Relaxed structures: In6PAs5

One point defect at a time was put into In6PAs5: As-on-P antisite; As vacancy (site 3 of 3); As-on-In antisite (site 4 of 4). The perfect cell has 48 atoms. Its lattice was held, and the atoms relaxed.

A neutral As-on-P antisite in In6PAs5 (R3), 48-atom cell, relaxed in r2SCAN:
{"group": "R3", "cell": {"a": 14.847, "c": 21.13}, "sites": [["As", "3a", 0, 0, 0.1247], ["As", "3a", 0, 0, 0.4593], ["As", "3a", 0, 0, 0.7906], ["As", "9b", 0, 0.1677, 0.6248], ["As", "9b", 0.0009, 0.6668, 0.2917], ["As", "9b", 0.001, 0.1673, 0.2923], ["As", "9b", 0.0011, 0.5006, 0.4595], ["As", "9b", 0.167, 0.4993, 0.6241], ["As", "9b", 0.1672, 0.8326, 0.1244], ["In", "3a", 0, 0, 0.3343], ["In", "3a", 0, 0, 0.6654], ["In", "3a", 0, 0, 0.9994], ["In", "9b", 0.0004, 0.5002, 0.6659], ["In", "9b", 0.0007, 0.6636, 0.1663], ["In", "9b", 0.0009, 0.1673, 0.1672], ["In", "9b", 0.0038, 0.1705, 0.4994], ["In", "9b", 0.1666, 0.8333, 0.668], ["In", "9b", 0.1667, 0.833, 0.3361], ["In", "9b", 0.168, 0.4967, 0.4989], ["P", "9b", 0.0001, 0.5005, 0.1249]]}

A neutral As-on-P antisite in In6PAs5 (R3), 48-atom cell, relaxed in PBEsol:
{"group": "R3", "cell": {"a": 14.794, "c": 21.049}, "sites": [["As", "3a", 0, 0, 0.1246], ["As", "3a", 0, 0, 0.4595], ["As", "3a", 0, 0, 0.7905], ["As", "9b", 0.0001, 0.1678, 0.6247], ["As", "9b", 0.001, 0.6668, 0.2916], ["As", "9b", 0.0011, 0.1673, 0.2923], ["As", "9b", 0.0012, 0.5006, 0.4597], ["As", "9b", 0.1671, 0.4992, 0.624], ["As", "9b", 0.1672, 0.8326, 0.1243], ["In", "3a", 0, 0, 0.3346], ["In", "3a", 0, 0, 0.6653], ["In", "3a", 0, 0, 0.9994], ["In", "9b", 0.0005, 0.5002, 0.6658], ["In", "9b", 0.0008, 0.6634, 0.1663], ["In", "9b", 0.001, 0.1674, 0.1672], ["In", "9b", 0.004, 0.1708, 0.4993], ["In", "9b", 0.1666, 0.8333, 0.6682], ["In", "9b", 0.1668, 0.833, 0.3363], ["In", "9b", 0.1681, 0.4965, 0.4988], ["P", "9b", 0.0001, 0.5005, 0.1248]]}

A neutral As vacancy (site 3 of 3) in In6PAs5 (R3), 48-atom cell, relaxed in r2SCAN:
{"group": "R3", "cell": {"a": 14.847, "c": 21.13}, "sites": [["As", "3a", 0, 0, 0.4615], ["As", "9b", 0.0002, 0.6659, 0.9574], ["As", "9b", 0.0011, 0.4998, 0.7906], ["As", "9b", 0.0012, 0.1677, 0.2934], ["As", "9b", 0.0013, 0.1733, 0.6249], ["As", "9b", 0.0081, 0.5025, 0.4608], ["As", "9b", 0.1637, 0.0019, 0.9579], ["In", "3a", 0, 0, 0.0083], ["In", "3a", 0, 0, 0.3358], ["In", "3a", 0, 0, 0.6419], ["In", "9b", 0.0003, 0.6639, 0.165], ["In", "9b", 0.0004, 0.5021, 0.0045], ["In", "9b", 0.0023, 0.5006, 0.665], ["In", "9b", 0.0067, 0.1769, 0.498], ["In", "9b", 0.1434, 0.0036, 0.8312], ["In", "9b", 0.1656, 0.8287, 0.6694], ["In", "9b", 0.1667, 0.0016, 0.1679], ["P", "3a", 0, 0, 0.1296], ["P", "9b", 0.1718, 0.3436, 0.4595]]}

A neutral As vacancy (site 3 of 3) in In6PAs5 (R3), 48-atom cell, relaxed in PBEsol:
{"group": "R3", "cell": {"a": 14.794, "c": 21.049}, "sites": [["As", "3a", 0, 0, 0.4605], ["As", "9b", 0.0007, 0.1689, 0.6275], ["As", "9b", 0.0011, 0.1675, 0.2925], ["As", "9b", 0.002, 0.6684, 0.2906], ["As", "9b", 0.0061, 0.5022, 0.4594], ["As", "9b", 0.163, 0.001, 0.9556], ["As", "9b", 0.1654, 0.3335, 0.1234], ["In", "3a", 0, 0, 0.0066], ["In", "3a", 0, 0, 0.335], ["In", "3a", 0, 0, 0.6667], ["In", "9b", 0.0006, 0.5008, 0.0048], ["In", "9b", 0.0009, 0.6644, 0.1648], ["In", "9b", 0.002, 0.5011, 0.664], ["In", "9b", 0.0059, 0.1738, 0.5003], ["In", "9b", 0.1464, 0.0033, 0.8282], ["In", "9b", 0.1659, 0.0006, 0.1671], ["In", "9b", 0.1667, 0.8298, 0.6675], ["P", "3a", 0, 0, 0.128], ["P", "9b", 0.1703, 0.3411, 0.46]]}

A neutral As-on-In antisite (site 4 of 4) in In6PAs5 (R3), 48-atom cell, spin-polarized, relaxed in r2SCAN:
{"group": "R3", "cell": {"a": 14.847, "c": 21.13}, "sites": [["As", "3a", 0, 0, 0.4594], ["As", "3a", 0, 0, 0.6656], ["As", "3a", 0, 0, 0.791], ["As", "9b", 0.0001, 0.4999, 0.4598], ["As", "9b", 0.0001, 0.1664, 0.6247], ["As", "9b", 0.0008, 0.6667, 0.2914], ["As", "9b", 0.0016, 0.1673, 0.2915], ["As", "9b", 0.1665, 0.8331, 0.1241], ["As", "9b", 0.167, 0.0013, 0.9584], ["In", "3a", 0, 0, 0.0025], ["In", "3a", 0, 0, 0.3345], ["In", "9b", 0.0004, 0.5006, 0.335], ["In", "9b", 0.0008, 0.6634, 0.166], ["In", "9b", 0.0011, 0.1636, 0.1661], ["In", "9b", 0.0031, 0.1707, 0.4991], ["In", "9b", 0.1665, 0.3336, 0.9988], ["In", "9b", 0.1666, 0.8326, 0.336], ["In", "9b", 0.1674, 0.4965, 0.4997], ["P", "3a", 0, 0, 0.1249], ["P", "9b", 0.1667, 0.8332, 0.4582]]}

A neutral As-on-In antisite (site 4 of 4) in In6PAs5 (R3), 48-atom cell, spin-polarized, relaxed in PBEsol:
{"group": "R3", "cell": {"a": 14.794, "c": 21.049}, "sites": [["As", "3a", 0, 0, 0.4598], ["As", "3a", 0, 0, 0.6653], ["As", "3a", 0, 0, 0.7897], ["As", "9b", 0.0007, 0.6669, 0.2913], ["As", "9b", 0.0019, 0.1675, 0.2915], ["As", "9b", 0.1661, 0.0001, 0.6256], ["As", "9b", 0.1667, 0.3335, 0.1241], ["As", "9b", 0.1669, 0.8331, 0.7933], ["As", "9b", 0.1669, 0.0014, 0.9577], ["In", "3a", 0, 0, 0.0025], ["In", "3a", 0, 0, 0.3348], ["In", "9b", 0.0011, 0.6636, 0.1658], ["In", "9b", 0.0014, 0.1634, 0.166], ["In", "9b", 0.003, 0.1705, 0.4994], ["In", "9b", 0.1659, 0.8325, 0.6685], ["In", "9b", 0.166, 0.8324, 0.3366], ["In", "9b", 0.1663, 0.3336, 0.9986], ["In", "9b", 0.167, 0.4961, 0.4987], ["P", "3a", 0, 0, 0.1248], ["P", "9b", 0.0005, 0.5003, 0.1253]]}
